Computed properties of Sc3AlInN5 (Imm2)

This crystal was derived from Sc3In2N5 (Immm; itself made from ScN by substitution) by replacing 50% of the In by Al in an ordered pattern.

The geometry is from LDA (VASP, 520 eV cutoff) under symmetry constraints. Single-point runs followed with r2SCAN+rVV10 (VASP) and all-electron PW91 (FLEUR). Values from the machine-learned potential MACE-MPA-0 follow a separate relaxation.

Computing times, on virtual CPUs of a shared server
Method | k-points | One run
LDA (VASP) | 7×7×7 | not given
PW91 (FLEUR) | 7×7×7 | 11 min on 4 CPUs
r2SCAN+rVV10 (VASP) | 7×7×7 | not given
MACE-MPA-0 | n/a | under 1 s on 1 CPU
One run is the wall time to compute the 10-atom cell from scratch, at fixed geometry with those k-points, plus any analysis of its bands, orbitals and charges, which differs between methods.

The crystal is orthorhombic (Imm2). Its primitive cell in POSCAR format:
Sc3AlInN5
1.0
-3.1026 0 0
0 4.4394 0
1.5513 -2.2197 -7.7713
N Sc Al In
5 3 1 1
Direct
0.9009 0.4009 0.8019
0.3057 0.8057 0.6114
0.7057 0.2057 0.4115
0.1007 0.6007 0.2014
0.4854 0.9854 0.9708
0.3036 0.3036 0.6071
0.7038 0.7038 0.4077
0.4973 0.4973 0.9947
0.8985 0.8985 0.7969
0.0983 0.0983 0.1967

Sc has 6 N at 2.16 to 2.23 Å; Al has 6 N at 2.06 to 2.22 Å; In has 6 N at 2.22 to 2.34 Å.

At 0 K, MACE-MPA-0 finds it unstable, with imaginary vibration at the zone centre (down to 147i cm⁻¹). Its LDA energy of mixing from Sc3In2N5 and Sc3Al2N5 in the Immm structure is +9 meV/atom.

Band gap (eV): LDA gives 0.71, r2SCAN+rVV10 gives 1.23, PW91 gives 0.85
Formation energy (eV/atom): LDA gives −1.621, MACE-MPA-0 gives −1.297
Volume per atom (Å³): LDA gives 10.70, MACE-MPA-0 gives 11.21
Harmonic-mean electron mass (m_e): LDA gives 0.311
Harmonic-mean hole mass (m_e): LDA gives 0.49

In LDA the gap is indirect; the valence edge is mainly N p; the conduction edge is mainly Sc d.